Crystal record: Hf2TaSe3Te3 (Cm)

The starting structure is that of HfSe2 (P-3m1), with 1/3 of the Hf replaced by Ta and 1/2 of the Se replaced by Te in one ordered arrangement.

Method
We optimised the atoms and lattice with plane-wave r2SCAN+D3(BJ) in our DFT code, keeping the symmetry. We then ran the hybrid HSE06+D3(BJ) (our DFT code) and the hybrid HISS (our DFT code) on the result. For comparison we relaxed it with rVV10 (our DFT code).

Computing times, on virtual CPUs of a shared AMD EPYC server
Method | k-points | One run
r2SCAN+D3(BJ) (our DFT code) | 9×9×4 | 3.3 min on 4 CPUs
r2SCAN+D3(BJ) (VASP) | 9×9×4 | not given
rVV10 (our DFT code) | 9×9×4 | 2.1 min on 2 CPUs
TM (VASP) | 9×9×4 | not given
r2SCAN+D3(BJ)-ATM+SOC (our DFT code) | 9×9×4 | 4.6 min on 8 CPUs
HSE06+D3(BJ) (our DFT code) | 9×9×4 | 3 min on 16 CPUs
HISS (our DFT code) | 9×9×4 | 3.5 min on 16 CPUs
One run is the wall time to compute the 9-atom cell from scratch, at fixed geometry with those k-points, plus any analysis of its bands, orbitals and charges, which differs between methods.

HSE06+D3(BJ) tends to make a metal's bands too wide and its moments too large, so a GGA is often nearer to measurement. HISS tends to make a metal's bands too wide and its moments too large, so a GGA is often nearer to measurement. HISS is a doubly range-separated hybrid on PBE, with exact exchange only at middle range. The density of states is a broadened average over interpolated bands, and can be 20% or more from the value at the Fermi level itself. The k-mesh alone can make changes of about 3% in the density of states, so its trend here is hardly resolved.

Structure
The crystal is monoclinic (Cm). Its primitive cell in POSCAR format:
Hf2TaSe3Te3
1.0
0 -3.7623 0
-7.3678 1.8812 0.0998
2.9425 0 -8.8245
Se Te Hf Ta
3 3 2 1
Direct
0.478 0.956 0.192
0.8566 0.7131 0.4841
0.1411 0.2821 0.5262
0.7952 0.5905 0.8606
0.2049 0.4098 0.1374
0.5282 0.0564 0.7892
0.9999 0.9998 0.0063
0.6677 0.3353 0.3446
0.3284 0.6568 0.6596

Properties
Method | Formation energy (eV/atom) | Volume per atom (Å³) | Density of states at E_F (states/eV per atom)
r2SCAN+D3(BJ) | −1.024 | 27.06 | 0.36
HSE06+D3(BJ) | n/a | n/a | 0.29
rVV10 | −0.806 | 27.76 | 0.41
HISS | n/a | n/a | 0.27

It has no band gap in r2SCAN+D3(BJ), and the states at the Fermi level are mainly Ta d and Hf d. It has none in HSE06+D3(BJ) or HISS either.